Relaxed structures: CdZnO2

Biaxial strain was applied to CdZnO2 in the (0001) plane. Positive strain is tensile. Indices refer to the conventional cell of the ordered crystal (P3m1). The atoms and the rest of the lattice relaxed, so that the only stress is the imposed one.

CdZnO2 (P3m1), +1.5% biaxial strain in the (0001) plane, relaxed in PBE (GPAW):
{"group": "P3m1", "cell": {"a": 3.482, "c": 5.597}, "sites": [["Cd", "1a", 0, 0, 0.4957], ["O", "1a", 0, 0, 0.0969], ["O", "1b", "1/3", "2/3", 0.6471], ["Zn", "1b", "1/3", "2/3", 0.9996]]}

CdZnO2 (P3m1), +3% biaxial strain in the (0001) plane, relaxed in PBE (GPAW):
{"group": "P3m1", "cell": {"a": 3.533, "c": 5.511}, "sites": [["Cd", "1a", 0, 0, 0.5007], ["O", "1a", 0, 0, 0.0939], ["O", "1b", "1/3", "2/3", 0.643], ["Zn", "1b", "1/3", "2/3", 0.0018]]}

CdZnO2 (P3m1), +4.5% biaxial strain in the (0001) plane, relaxed in PBE (GPAW):
{"group": "P3m1", "cell": {"a": 3.585, "c": 5.417}, "sites": [["Cd", "1a", 0, 0, 0.5061], ["O", "1a", 0, 0, 0.0907], ["O", "1b", "1/3", "2/3", 0.6385], ["Zn", "1b", "1/3", "2/3", 0.0041]]}

CdZnO2 (P3m1), +4.5% biaxial strain in the (0001) plane, other dimensions held, relaxed in PBE (GPAW):
{"group": "P3m1", "cell": {"a": 3.585, "c": 5.679}, "sites": [["Cd", "1a", 0, 0, 0.4999], ["O", "1a", 0, 0, 0.0977], ["O", "1b", "1/3", "2/3", 0.6443], ["Zn", "1b", "1/3", "2/3", 0.9975]]}
